Relaxed structures: Sc2S3

In Sc2S3, one Sc atom in 12 (site 1 of 3) was replaced by Ti or Zr. All runs used one cell of 30 atoms, in which the atoms and the lattice relaxed.

Sc2S3 (R-3), relaxed in HSE06 (VASP):
{"group": "R-3", "cell": {"a": 6.421, "c": 18.288}, "sites": [["S", "18f", 0.0128, 0.3194, 0.0888], ["Sc", "3a", 0, 0, 0], ["Sc", "3b", 0, 0, 0.5], ["Sc", "6c", 0, 0, 0.1816]]}

Sc2S3 (R-3), relaxed in LDA (VASP):
{"group": "R-3", "cell": {"a": 6.289, "c": 17.913}, "sites": [["S", "18f", 0.0103, 0.3554, 0.7538], ["Sc", "3a", 0, 0, 0], ["Sc", "3b", 0, 0, 0.5], ["Sc", "6c", 0, 0, 0.1803]]}

Ti substituting for Sc (site 1 of 3) in Sc2S3 (R-3), 1 in 12, spin-polarized, relaxed in HSE06 (VASP):
{"group": "P-3", "cell": {"a": 6.415, "c": 18.029}, "sites": [["S", "6g", 0.0132, 0.6934, 0.9176], ["S", "6g", 0.0141, 0.6543, 0.2407], ["S", "6g", 0.0265, 0.3471, 0.4209], ["Sc", "1b", 0, 0, 0.5], ["Sc", "2c", 0, 0, 0.1748], ["Sc", "2d", "1/3", "2/3", 0.1469], ["Sc", "2d", "1/3", "2/3", 0.3309], ["Sc", "2d", "1/3", "2/3", 0.5151], ["Sc", "2d", "1/3", "2/3", 0.8375], ["Ti", "1a", 0, 0, 0]]}

Ti substituting for Sc (site 1 of 3) in Sc2S3 (R-3), 1 in 12, spin-polarized, relaxed in PBEsol (Quantum ESPRESSO):
{"group": "P-3", "cell": {"a": 6.329, "c": 17.796}, "sites": [["S", "6g", 0.0117, 0.6553, 0.241], ["S", "6g", 0.0124, 0.6902, 0.9205], ["S", "6g", 0.0232, 0.3445, 0.4195], ["Sc", "1b", 0, 0, 0.5], ["Sc", "2c", 0, 0, 0.1721], ["Sc", "2d", "1/3", "2/3", 0.1475], ["Sc", "2d", "1/3", "2/3", 0.3305], ["Sc", "2d", "1/3", "2/3", 0.514], ["Sc", "2d", "1/3", "2/3", 0.8382], ["Ti", "1a", 0, 0, 0]]}

Ti substituting for Sc (site 1 of 3) in Sc2S3 (R-3), 1 in 12, spin-polarized, relaxed in r2SCAN (VASP):
{"group": "P-3", "cell": {"a": 6.422, "c": 17.997}, "sites": [["S", "6g", 0.0124, 0.6915, 0.9188], ["S", "6g", 0.0132, 0.6552, 0.2408], ["S", "6g", 0.0247, 0.346, 0.4203], ["Sc", "1b", 0, 0, 0.5], ["Sc", "2c", 0, 0, 0.1736], ["Sc", "2d", "1/3", "2/3", 0.1469], ["Sc", "2d", "1/3", "2/3", 0.3307], ["Sc", "2d", "1/3", "2/3", 0.5149], ["Sc", "2d", "1/3", "2/3", 0.8376], ["Ti", "1a", 0, 0, 0]]}

Ti substituting for Sc (site 1 of 3) in Sc2S3 (R-3), 1 in 12, spin-polarized, relaxed in LDA (VASP):
{"group": "P-3", "cell": {"a": 6.271, "c": 17.637}, "sites": [["S", "6g", 0.0102, 0.656, 0.2417], ["S", "6g", 0.0116, 0.6883, 0.9212], ["S", "6g", 0.0212, 0.3431, 0.4188], ["Sc", "1b", 0, 0, 0.5], ["Sc", "2c", 0, 0, 0.1716], ["Sc", "2d", "1/3", "2/3", 0.1482], ["Sc", "2d", "1/3", "2/3", 0.3305], ["Sc", "2d", "1/3", "2/3", 0.5134], ["Sc", "2d", "1/3", "2/3", 0.8382], ["Ti", "1a", 0, 0, 0]]}

Zr substituting for Sc (site 1 of 3) in Sc2S3 (R-3), 1 in 12, spin-polarized, relaxed in HSE06 (VASP):
{"group": "P-3", "cell": {"a": 6.427, "c": 18.223}, "sites": [["S", "6g", 0.014, 0.6873, 0.9134], ["S", "6g", 0.0153, 0.6574, 0.2436], ["S", "6g", 0.0269, 0.3474, 0.4219], ["Sc", "1b", 0, 0, 0.5], ["Sc", "2c", 0, 0, 0.1758], ["Sc", "2d", "1/3", "2/3", 0.1518], ["Sc", "2d", "1/3", "2/3", 0.333], ["Sc", "2d", "1/3", "2/3", 0.5151], ["Sc", "2d", "1/3", "2/3", 0.8318], ["Zr", "1a", 0, 0, 0]]}

Zr substituting for Sc (site 1 of 3) in Sc2S3 (R-3), 1 in 12, spin-polarized, relaxed in PBEsol (Quantum ESPRESSO) (doubtful):
{"group": "P-3", "cell": {"a": 6.336, "c": 18.08}, "sites": [["S", "6g", 0.0123, 0.6578, 0.2452], ["S", "6g", 0.0125, 0.6856, 0.9143], ["S", "6g", 0.0234, 0.3446, 0.4209], ["Sc", "1b", 0, 0, 0.5], ["Sc", "2c", 0, 0, 0.1768], ["Sc", "2d", "1/3", "2/3", 0.1537], ["Sc", "2d", "1/3", "2/3", 0.3335], ["Sc", "2d", "1/3", "2/3", 0.5139], ["Sc", "2d", "1/3", "2/3", 0.8319], ["Zr", "1a", 0, 0, 0]]}

Zr substituting for Sc (site 1 of 3) in Sc2S3 (R-3), 1 in 12, spin-polarized, relaxed in r2SCAN (VASP):
{"group": "P-3", "cell": {"a": 6.435, "c": 18.217}, "sites": [["S", "6g", 0.0128, 0.6861, 0.914], ["S", "6g", 0.014, 0.6576, 0.2442], ["S", "6g", 0.0251, 0.3463, 0.4214], ["Sc", "1b", 0, 0, 0.5], ["Sc", "2c", 0, 0, 0.1764], ["Sc", "2d", "1/3", "2/3", 0.1522], ["Sc", "2d", "1/3", "2/3", 0.3331], ["Sc", "2d", "1/3", "2/3", 0.5149], ["Sc", "2d", "1/3", "2/3", 0.8319], ["Zr", "1a", 0, 0, 0]]}

Zr substituting for Sc (site 1 of 3) in Sc2S3 (R-3), 1 in 12, spin-polarized, relaxed in LDA (VASP) (doubtful):
{"group": "P-3", "cell": {"a": 6.28, "c": 17.927}, "sites": [["S", "6g", 0.011, 0.6585, 0.2461], ["S", "6g", 0.012, 0.6836, 0.9145], ["S", "6g", 0.0215, 0.3432, 0.4203], ["Sc", "1b", 0, 0, 0.5], ["Sc", "2c", 0, 0, 0.1767], ["Sc", "2d", "1/3", "2/3", 0.1546], ["Sc", "2d", "1/3", "2/3", 0.3337], ["Sc", "2d", "1/3", "2/3", 0.5134], ["Sc", "2d", "1/3", "2/3", 0.8315], ["Zr", "1a", 0, 0, 0]]}
